EuOs4B4 (P42/n)

The starting structure is Materials Project mp-1189309.

VASP relaxed the atoms and the lattice in PBE+U, with PBE PAW potentials (B, Eu, Os), a 520 eV cutoff, Gaussian smearing of 0.1 eV, U = 6 eV on Eu f and 4×4×7 k-points along the computed cell's own vectors. The spins are collinear and spin–orbit coupling is left out, so no moment has an orbital part. An atom's moment is the part within a sphere round it, so the atoms' moments needn't add up to the cell's. In a test, a search of spin orders like the one below ended with antiparallel spins for three in four known antiferromagnets, and with parallel ones for seven in eight ferromagnets.

Computing times, on virtual CPUs of a shared server
Method | k-points | Work | Runs | Total CPU time
PBE+U (VASP) | 4×4×7 | 1 cell of 18 atoms, relaxed | 3 | 10 h
A total includes any relaxation, mostly from another method's geometry, and further runs for band edges, spin states, other properties or references, whose cells and meshes can differ.

The PBE+U formation energy is against the pure elements, each relaxed by the same method, and has no fitted corrections. In a test on known compounds, such values lay typically 0.05 eV per atom from measured enthalpies, and over 0.18 in one case of ten. It doesn't show whether the crystal is stable against other compounds.

The crystal is tetragonal (P42/n). Its 18-atom cell in fractional coordinates:
a, b, c = 7.626, 7.626, 4.017 Å; α, β, γ = 90°, 90°, 90°
B 0.6646 0.7822 0.1121
B 0.3354 0.2178 0.1121
B 0.2822 0.8354 0.6121
B 0.7178 0.1646 0.6121
B 0.8354 0.7178 0.3879
B 0.1646 0.2822 0.3879
B 0.2178 0.6646 0.8879
B 0.7822 0.3354 0.8879
Eu 0 0 0
Eu 0.5 0.5 0.5
Os 0.1449 0.3919 0.8861
Os 0.8551 0.6081 0.8861
Os 0.8919 0.3551 0.3861
Os 0.1081 0.6449 0.3861
Os 0.3551 0.1081 0.6139
Os 0.6449 0.8919 0.6139
Os 0.6081 0.1449 0.1139
Os 0.3919 0.8551 0.1139

Spin moments in μB, in the same order of atoms:
PBE+U: 0.00 0.00 0.00 0.00 0.00 0.00 0.00 0.00 6.61 6.61 −0.11 −0.11 −0.11 −0.11 −0.11 −0.11 −0.11 −0.11

Net spin moment of the 18-atom cell: PBE+U gives 12.97 μB
Formation energy: PBE+U gives −0.261 eV/atom
Volume: PBE+U gives 12.98 Å³ per atom

In PBE+U the state given has parallel spins, and no gap or one of under 0.1 eV. Its spins started with sizes of 7 μB on Eu. The crystal was first relaxed from a start with parallel spins, and one other pattern of signs was then tried at that geometry. The first state is the one given. The other had antiparallel spins that cancel, and lay 3 meV per atom of Eu above it. So small a difference leaves the true order open. The relaxation kept the symmetry of the atoms and their starting spins. Any distortions of under 0.02 Å were then averaged out.